Relaxed structures: CaCo5

Shear strain was applied to CaCo5 between [11-20] and [1-100]. The strain is the decrease of the right angle between them, in hundredths of a radian. Only the atoms relaxed in the strained cells.

CaCo5 (P6/mmm), +1.2% shear strain between [11-20] and [1-100], spin-polarized, relaxed in PBEsol (VASP):
{"group": "P2/m", "cell": {"a": 4.838, "b": 3.887, "c": 4.863, "beta": 119.48}, "sites": [["Ca", "1a", 0, 0, 0], ["Co", "1e", 0.5, 0.5, 0], ["Co", "1f", 0, 0.5, 0.5], ["Co", "1h", 0.5, 0.5, 0.5], ["Co", "2m", 0.3332, 0, 0.6644]]}

CaCo5 (P6/mmm), +2.4% shear strain between [11-20] and [1-100], spin-polarized, relaxed in PBEsol (VASP):
{"group": "P2/m", "cell": {"a": 4.812, "b": 3.887, "c": 4.863, "beta": 118.97}, "sites": [["Ca", "1a", 0, 0, 0], ["Co", "1e", 0.5, 0.5, 0], ["Co", "1f", 0, 0.5, 0.5], ["Co", "1h", 0.5, 0.5, 0.5], ["Co", "2m", 0.3326, 0, 0.6619]]}

CaCo5 (P6/mmm), +3.6% shear strain between [11-20] and [1-100], spin-polarized, relaxed in PBEsol (VASP):
{"group": "P2/m", "cell": {"a": 4.787, "b": 3.887, "c": 4.864, "beta": 118.44}, "sites": [["Ca", "1a", 0, 0, 0], ["Co", "1e", 0.5, 0.5, 0], ["Co", "1f", 0, 0.5, 0.5], ["Co", "1h", 0.5, 0.5, 0.5], ["Co", "2m", 0.3317, 0, 0.6591]]}
